Tetragonal Mg2AgInS4 from first principles

The starting structure is a calculated one from the Alexandria database (agm004872964).

How was it computed?
Our DFT code relaxed the cell in r2SCAN, with our DFT code's soft PAW datasets, plane waves to 500 eV, Gaussian smearing of 0.02 eV. That geometry also served for the hybrid HSE06 (VASP) and LDA+SOC (GPAW). A copy was also relaxed with PBEsol (our DFT code).

Computing times, on virtual CPUs of a shared AMD EPYC server
Method | k-points | One run
r2SCAN (our DFT code) | 6×6×6 | 76 s on 1 CPU
PBEsol (our DFT code) | 6×6×6 | 37 s on 1 CPU
LDA+SOC (GPAW) | 6×6×6 | not given
r2SCAN+D4 (our DFT code) | 6×6×6 | 41 s on 1 CPU
TASK (GPAW) | 6×6×6 | not given
HSE06 (VASP) | 3×3×3 | not given
HISS (our DFT code) | 3×3×3 | 67 s on 1 CPU
One run is the wall time to compute the 8-atom cell from scratch, at fixed geometry with those k-points, plus any analysis of its bands, orbitals and charges, which differs between methods.

The formation energy's elemental references include the S8 molecule.

What does the calculation predict?
Band gap (eV): r2SCAN gives 2.22, HSE06 gives 2.84, PBEsol gives 1.62, LDA+SOC gives 1.50
Formation energy (eV/atom): r2SCAN gives −1.130, PBEsol gives −0.931
Volume per atom (Å³): r2SCAN gives 23.61, PBEsol gives 23.16
Mean static permittivity: r2SCAN gives 7.5, PBEsol gives 8.2
Bulk modulus (GPa): PBEsol gives 60
Harmonic-mean electron mass (m_e): r2SCAN gives 0.239, PBEsol gives 0.199
Harmonic-mean hole mass (m_e): r2SCAN gives 0.64, PBEsol gives 0.52
Mean electronic permittivity: r2SCAN gives 4.82, PBEsol gives 5.58

In r2SCAN the gap is direct; the valence edge is mainly S p and Ag d.

What is known of its stability?
At 0 K, r2SCAN finds no imaginary vibration at the zone centre.

Where are the atoms?
{"space_group": "I-42m (No. 121)", "abc_angstrom": [5.798, 5.798, 11.236], "angles": [90, 90, 90], "sites": [["Mg", "4d", 0, 0.5, 0.25], ["S", "8i", 0.2571, 0.2571, 0.1302], ["Ag", "2a", 0, 0, 0], ["In", "2b", 0, 0, 0.5]]}

Mg has 4 S at 2.45 Å; In has 4 S at 2.47 Å; Ag has 4 S at 2.57 Å.